Trigonal Ag3Ni2In from first principles

Ag3Ni2In was derived from Ag3Cu2In (P3m1; itself made from Ag by substitution) by replacing Cu by Ni.

How was it computed?
The geometry is from PBE (VASP, 500 eV cutoff) under symmetry constraints. Values from the machine-learned potential PET-OMat-S follow a separate relaxation.

Computing times, on virtual CPUs of a shared server
Method | k-points | One run
PBE (VASP) | 12×12×1 | 5.2 min on 6 CPUs
PET-OMat-S | n/a | under 1 s on 1 CPU
One run is the wall time to compute the 12-atom cell from scratch, at fixed geometry with those k-points, plus any analysis of its bands, orbitals and charges, which differs between methods.

A machine-learned potential finds that this structure, once disturbed, distorts and gains at least 61 meV per atom. The spins were started parallel, and another order may lie lower.

Where are the atoms?
The crystal is trigonal, P3m1 (No. 156), with a = 2.908 Å, c = 27.387 Å. Its sites are Ni 1a (0, 0, 0.1627), 1b (1/3, 2/3, 0.1002), 1a (0, 0, 0.3187), 1a (0, 0, 0.6651); Ag 1a (0, 0, 0.0220), 1c (2/3, 1/3, 0.2415), 1b (1/3, 2/3, 0.3957), 1c (2/3, 1/3, 0.5881), 1b (1/3, 2/3, 0.7421), 1c (2/3, 1/3, 0.9340); In 1a (0, 0, 0.4918), 1a (0, 0, 0.8382).

What does the calculation predict?
Property | Method and value
Formation energy (eV/atom) | PBE gives 0.253, PET-OMat-S gives 0.253
Spin moment per atom (μB) | PBE gives 0.16
Volume per atom (Å³) | PBE gives 16.71, PET-OMat-S gives 16.57
Bulk modulus (GPa) | PET-OMat-S gives 94

It has no band gap in PBE, and the states at the Fermi level are mainly Ni d. In Quantum ESPRESSO, PBE converged to another spin state.

What is known of its stability?
At 0 K, PET-OMat-S finds it unstable, with imaginary vibration in a supercell of 48 atoms (down to 62i cm⁻¹). In PBE it is unstable against its elements.